Relaxed structures: Ta2MoCN2

In Ta2MoCN2, every N atom was replaced by B or O. Each began in the structure of Ta2MoCN2, and the atoms and the lattice relaxed within its symmetry.

Ta2MoCN2 (Pm), relaxed in r2SCAN+D3(BJ):
{"group": "Pm", "cell": {"a": 5.148, "b": 2.878, "c": 5.208, "beta": 119.41}, "sites": [["C", "1a", 0.3909, 0, 0.9945], ["Mo", "1b", 0.3353, 0.5, 0.6712], ["N", "1a", 0.002, 0, 0.3915], ["N", "1a", 0.6123, 0, 0.6102], ["Ta", "1a", 0.9936, 0, 0.9999], ["Ta", "1b", 0.6658, 0.5, 0.3327]]}

Ta2MoCB2 (Pm), relaxed in PBEsol:
{"group": "Pm", "cell": {"a": 4.716, "b": 3.174, "c": 4.779, "beta": 106.6}, "sites": [["B", "1a", 0.3804, 0, 0.384], ["B", "1a", 0.4814, 0, 0.0832], ["C", "1a", 0.0789, 0, 0.4605], ["Mo", "1b", 0.7441, 0.5, 0.3847], ["Ta", "1a", 0.9427, 0, 0.9484], ["Ta", "1b", 0.3725, 0.5, 0.7391]]}

Ta2MoCB2 (Pm), relaxed in r2SCAN+D3(BJ):
{"group": "Pm", "cell": {"a": 4.717, "b": 3.185, "c": 4.779, "beta": 106.39}, "sites": [["B", "1a", 0.3805, 0, 0.3844], ["B", "1a", 0.4799, 0, 0.0838], ["C", "1a", 0.0806, 0, 0.4599], ["Mo", "1b", 0.744, 0.5, 0.3844], ["Ta", "1a", 0.9415, 0, 0.9472], ["Ta", "1b", 0.3735, 0.5, 0.7403]]}

Ta2MoCO2 (Pm), unstable to distortion according to a learned potential, relaxed in PBEsol:
{"group": "Pm", "cell": {"a": 4.809, "b": 2.92, "c": 5.423, "beta": 115.93}, "sites": [["C", "1a", 0.5941, 0, 0.0093], ["Mo", "1b", 0.3788, 0.5, 0.7292], ["O", "1a", 0.3736, 0, 0.3814], ["O", "1a", 0.9753, 0, 0.587], ["Ta", "1a", 0.0191, 0, 0.9827], ["Ta", "1b", 0.6591, 0.5, 0.3103]]}

Ta2MoCO2 (Pm), unstable to distortion according to a learned potential, relaxed in r2SCAN+D3(BJ):
{"group": "Pm", "cell": {"a": 4.868, "b": 2.927, "c": 5.403, "beta": 116.04}, "sites": [["C", "1a", 0.5987, 0, 0.0085], ["Mo", "1b", 0.3775, 0.5, 0.7306], ["O", "1a", 0.3753, 0, 0.3799], ["O", "1a", 0.9736, 0, 0.5873], ["Ta", "1a", 0.0162, 0, 0.9845], ["Ta", "1b", 0.6586, 0.5, 0.3092]]}

Ta2MoCO2 (Pm), held on the lattice of Ta2MoCN2, relaxed in r2SCAN:
{"group": "Pm", "cell": {"a": 5.167, "b": 2.887, "c": 5.224, "beta": 119.41}, "sites": [["C", "1a", 0.3946, 0, 0.0035], ["Mo", "1b", 0.3314, 0.5, 0.7114], ["O", "1a", 0.0018, 0, 0.3853], ["O", "1a", 0.6248, 0, 0.5945], ["Ta", "1a", 0.9887, 0, 0.9914], ["Ta", "1b", 0.6587, 0.5, 0.3138]]}

Ta2MoCO2 (Pm), held on the lattice of Ta2MoCN2, relaxed in PBEsol:
{"group": "Pm", "cell": {"a": 5.136, "b": 2.87, "c": 5.2, "beta": 119.38}, "sites": [["C", "1a", 0.3985, 0, 0.0053], ["Mo", "1b", 0.3295, 0.5, 0.7095], ["O", "1a", 0.004, 0, 0.3852], ["O", "1a", 0.6191, 0, 0.5936], ["Ta", "1a", 0.9871, 0, 0.9893], ["Ta", "1b", 0.6617, 0.5, 0.3172]]}

Ta2MoCO2 (Pm), held on the lattice of Ta2MoCN2, relaxed in r2SCAN+D3(BJ):
{"group": "Pm", "cell": {"a": 5.148, "b": 2.878, "c": 5.208, "beta": 119.41}, "sites": [["C", "1a", 0.3948, 0, 0.0032], ["Mo", "1b", 0.3334, 0.5, 0.7113], ["O", "1a", 0.0024, 0, 0.3861], ["O", "1a", 0.6224, 0, 0.5941], ["Ta", "1a", 0.9883, 0, 0.9912], ["Ta", "1b", 0.6587, 0.5, 0.314]]}
